Orthorhombic SbB3N4 from first principles

This crystal was built from AlB3N4 (Amm2; itself made from BN by substitution) by replacing Al by Sb.

Method
rVV10: plane-wave DFT, gave the structure

Computing times, on virtual CPUs of a shared Intel Xeon (Granite Rapids) server
Method | k-points | One run
rVV10 | 12×4×4 | 2.8 min on 1 CPU
r2SCAN | 12×4×4 | 2.1 min on 1 CPU
HSE06 | 7×3×3 | 5.7 min on 2 CPUs
One run is the wall time to compute the 16-atom cell from scratch, at fixed geometry with those k-points, plus any analysis of its bands, orbitals and charges, which differs between methods.

An atom moved by 1.2 Å as the cell relaxed, so its bonds may not be those that it was built with. The cell's proportions changed by 28% as it relaxed. A machine-learned potential finds that this structure, once disturbed, distorts and gains at least 274 meV per atom. The density of states is a broadened average over interpolated bands, and can be 20% or more from the value at the Fermi level itself. The geometry comes from the rVV10 functional, which tends to make lattice constants too large, by up to about 3%.

Properties
Formation energy (eV/atom): rVV10 gives −0.102
Volume per atom (Å³): rVV10 gives 13.59
Density of states within 0.4 eV of E_F (states/eV per atom): rVV10 gives 0.23

It has no band gap in rVV10, and the states at the Fermi level are mainly N p. The tight-binding model GFN1-xTB has no result, as it relaxes the parent to another structure.

Structure
data_SbB3N4
_symmetry_space_group_name_H-M 'Amm2'
_symmetry_Int_Tables_number 38
_cell_length_a 2.665
_cell_length_b 13.38
_cell_length_c 12.192
_cell_angle_alpha 90
_cell_angle_beta 90
_cell_angle_gamma 90
loop_
_atom_site_label
_atom_site_fract_x
_atom_site_fract_y
_atom_site_fract_z
B1 0 0.262 0.1588
B2 0.5 0.2592 0.4069
B3 0 0 0.9356
B4 0.5 0 0.7557
N1 0.5 0.259 0.1581
N2 0 0 0.053
N3 0 0.2574 0.4077
N4 0.5 0 0.8775
N5 0 0 0.7028
N6 0.5 0 0.3784
Sb1 0.5 0 0.1934
Sb2 0 0 0.5072